Relaxed structures: Ge2Sb2Se2Te3

A uniaxial stress strained Ge2Sb2Se2Te3 along [100]. Positive strain is tensile. Indices refer to the conventional cell of the ordered crystal (Cm). The atoms and the rest of the lattice relaxed, so that the only stress is the imposed one.

Ge2Sb2Se2Te3 (Cm), unstable to distortion according to a learned potential, relaxed in r2SCAN (VASP):
{"group": "Cm", "cell": {"a": 13.516, "b": 5.91, "c": 9.621, "beta": 134.47}, "sites": [["Ge", "2a", 0.0394, 0.5, 0.0478], ["Ge", "2a", 0.278, 0, 0.2038], ["Sb", "2a", 0.1188, 0, 0.4288], ["Sb", "2a", 0.4124, 0.5, 0.5923], ["Se", "2a", 0.294, 0.5, 0.2101], ["Se", "2a", 0.3724, 0, 0.5577], ["Te", "2a", 0.0892, 0.5, 0.3787], ["Te", "2a", 0.1996, 0, 0.7943], ["Te", "2a", 0.4963, 0.5, 0.9865]]}

Ge2Sb2Se2Te3 (Cm), +0.5% uniaxial strain along [100], relaxed in r2SCAN (VASP):
{"group": "Cm", "cell": {"a": 13.584, "b": 5.91, "c": 9.653, "beta": 134.7}, "sites": [["Ge", "2a", 0.073, 0, 0.7952], ["Ge", "2a", 0.4917, 0, 0.952], ["Sb", "2a", 0.1898, 0.5, 0.5709], ["Sb", "2a", 0.3206, 0, 0.4082], ["Se", "2a", 0.0832, 0.5, 0.7896], ["Se", "2a", 0.314, 0.5, 0.4421], ["Te", "2a", 0.0106, 0, 0.0137], ["Te", "2a", 0.2114, 0, 0.6218], ["Te", "2a", 0.4057, 0, 0.2066]]}

Ge2Sb2Se2Te3 (Cm), +0.5% uniaxial strain along [100], relaxed in PBEsol (VASP):
{"group": "Cm", "cell": {"a": 13.246, "b": 5.842, "c": 9.343, "beta": 134.75}, "sites": [["Ge", "2a", 0.0806, 0, 0.8], ["Ge", "2a", 0.4978, 0, 0.9714], ["Sb", "2a", 0.1898, 0.5, 0.5746], ["Sb", "2a", 0.32, 0, 0.4104], ["Se", "2a", 0.0926, 0.5, 0.7969], ["Se", "2a", 0.309, 0.5, 0.4268], ["Te", "2a", 0.005, 0, 0.015], ["Te", "2a", 0.208, 0, 0.619], ["Te", "2a", 0.3971, 0, 0.1859]]}

Ge2Sb2Se2Te3 (Cm), +1% uniaxial strain along [100], relaxed in r2SCAN (VASP):
{"group": "Cm", "cell": {"a": 13.651, "b": 5.91, "c": 9.662, "beta": 134.8}, "sites": [["Ge", "2a", 0.0719, 0, 0.7942], ["Ge", "2a", 0.4915, 0, 0.9517], ["Sb", "2a", 0.1899, 0.5, 0.5709], ["Sb", "2a", 0.3211, 0, 0.4086], ["Se", "2a", 0.0828, 0.5, 0.7896], ["Se", "2a", 0.3133, 0.5, 0.4419], ["Te", "2a", 0.0115, 0, 0.0138], ["Te", "2a", 0.2121, 0, 0.6219], ["Te", "2a", 0.406, 0, 0.2074]]}

Ge2Sb2Se2Te3 (Cm), +1% uniaxial strain along [100], relaxed in PBEsol (VASP):
{"group": "Cm", "cell": {"a": 13.246, "b": 5.842, "c": 9.344, "beta": 134.58}, "sites": [["Ge", "2a", 0.0798, 0, 0.3606], ["Ge", "2a", 0.4977, 0, 0.024], ["Sb", "2a", 0.1895, 0.5, 0.8043], ["Sb", "2a", 0.3203, 0, 0.2301], ["Se", "2a", 0.0924, 0.5, 0.3876], ["Se", "2a", 0.3084, 0.5, 0.1899], ["Te", "2a", 0.006, 0, 0.9968], ["Te", "2a", 0.2087, 0, 0.7983], ["Te", "2a", 0.3972, 0, 0.6083]]}

Ge2Sb2Se2Te3 (Cm), +1.5% uniaxial strain along [100], relaxed in r2SCAN (VASP):
{"group": "Cm", "cell": {"a": 13.7, "b": 5.909, "c": 9.669, "beta": 134.81}, "sites": [["Ge", "2a", 0.0707, 0, 0.3484], ["Ge", "2a", 0.4918, 0, 0.0321], ["Sb", "2a", 0.1896, 0.5, 0.8085], ["Sb", "2a", 0.3214, 0, 0.2341], ["Se", "2a", 0.0823, 0.5, 0.3751], ["Se", "2a", 0.3125, 0.5, 0.1832], ["Te", "2a", 0.0122, 0, 0.0105], ["Te", "2a", 0.2131, 0, 0.8037], ["Te", "2a", 0.4063, 0, 0.6044]]}

Ge2Sb2Se2Te3 (Cm), +1.5% uniaxial strain along [100], relaxed in PBEsol (VASP):
{"group": "Cm", "cell": {"a": 13.226, "b": 5.84, "c": 9.346, "beta": 134.3}, "sites": [["Ge", "2a", 0.079, 0, 0.3599], ["Ge", "2a", 0.4979, 0, 0.0243], ["Sb", "2a", 0.1889, 0.5, 0.8034], ["Sb", "2a", 0.3205, 0, 0.2304], ["Se", "2a", 0.0922, 0.5, 0.387], ["Se", "2a", 0.3078, 0.5, 0.1884], ["Te", "2a", 0.0069, 0, 0.9985], ["Te", "2a", 0.2096, 0, 0.7996], ["Te", "2a", 0.3973, 0, 0.6084]]}

Ge2Sb2Se2Te3 (Cm), +1.5% uniaxial strain along [100], other dimensions held, relaxed in r2SCAN (VASP):
{"group": "Cm", "cell": {"a": 13.719, "b": 5.911, "c": 9.701, "beta": 134.97}, "sites": [["Ge", "2a", 0.0413, 0.5, 0.0494], ["Ge", "2a", 0.2775, 0, 0.2062], ["Sb", "2a", 0.1192, 0, 0.4291], ["Sb", "2a", 0.4126, 0.5, 0.5913], ["Se", "2a", 0.2929, 0.5, 0.2106], ["Se", "2a", 0.3701, 0, 0.5576], ["Te", "2a", 0.0905, 0.5, 0.3779], ["Te", "2a", 0.1969, 0, 0.7911], ["Te", "2a", 0.4989, 0.5, 0.9869]]}

Ge2Sb2Se2Te3 (Cm), +1.5% uniaxial strain along [100], other dimensions held, relaxed in PBEsol (VASP):
{"group": "Cm", "cell": {"a": 13.291, "b": 5.843, "c": 9.411, "beta": 134.7}, "sites": [["Ge", "2a", 0.0799, 0, 0.3604], ["Ge", "2a", 0.4975, 0, 0.0257], ["Sb", "2a", 0.1897, 0.5, 0.8049], ["Sb", "2a", 0.3205, 0, 0.2308], ["Se", "2a", 0.0918, 0.5, 0.3865], ["Se", "2a", 0.3081, 0.5, 0.1875], ["Te", "2a", 0.0066, 0, 0.999], ["Te", "2a", 0.2088, 0, 0.7984], ["Te", "2a", 0.3971, 0, 0.6067]]}
